Computed properties of Cd2SnPbP3Sb (P1)

This crystal was modelled from Cd2Sn2P3Sb (C2) by replacing 50% of the Sn by Pb in an ordered pattern.

How was it computed?
We optimised the atoms and lattice with plane-wave r2SCAN in VASP. We then ran the hybrid HSE06 (VASP) on the result. For comparison we relaxed it with PBEsol (Quantum ESPRESSO).

Computing times, on virtual CPUs of a shared Intel Xeon server
Method | k-points | One run
r2SCAN (VASP) | 7×7×7 | not given
r2SCAN (GPAW) | 7×7×7 | 19 min on 8 CPUs
PBEsol (Quantum ESPRESSO) | 7×7×7 | not given
revTPSS (VASP) | 7×7×7 | not given
r2SCAN-L (VASP) | 7×7×7 | not given
r2SCAN50 (VASP) | 4×4×4 | not given
HSE06 (VASP) | 6×6×6 | not given
One run is the wall time to compute the 8-atom cell from scratch, at fixed geometry with those k-points, plus any analysis of its bands, orbitals and charges, which differs between methods. HSE06 (VASP) takes its exact exchange from every second k-point along each axis.

Spin-orbit coupling is left out of the properties listed below, though the crystal holds Pb and Sb. The formation energy's elemental references include orthorhombic P.

Where are the atoms?
data_Cd2SnPbP3Sb
_symmetry_space_group_name_H-M 'P1'
_symmetry_Int_Tables_number 1
_cell_length_a 6.098
_cell_length_b 6.159
_cell_length_c 7.418
_cell_angle_alpha 65.87
_cell_angle_beta 65.79
_cell_angle_gamma 89.77
loop_
_atom_site_label
_atom_site_fract_x
_atom_site_fract_y
_atom_site_fract_z
P1 0.2223 0.5055 0.0062
P2 0.9849 0.7479 0.4932
P3 0.4714 0.2581 0.4949
Cd1 0.1366 0.8652 0.7252
Cd2 0.8632 0.1396 0.2692
Pb1 0.5945 0.3877 0.746
Sn1 0.3351 0.6089 0.2582
Sb1 0.7422 0.9872 0.0072

What does the calculation predict?
Band gap (eV): r2SCAN gives 0.04, HSE06 gives 0.26, PBEsol gives 0.00
Formation energy (eV/atom): r2SCAN gives −0.045, PBEsol gives 0.047
Volume per atom (Å³): r2SCAN gives 28.42, PBEsol gives 27.68

The r2SCAN gap is so narrow that the bands may be crossed or inverted. r2SCAN50 typically makes a semiconductor's gap 2.2 eV too wide. The hybrid r2SCAN50 in the program VASP disagrees on the band gap, giving 2.05 eV.

What is known of its stability?
At 0 K, the machine-learned potential PET-MAD-S 1.6 finds no imaginary vibration in a supercell of 64 atoms.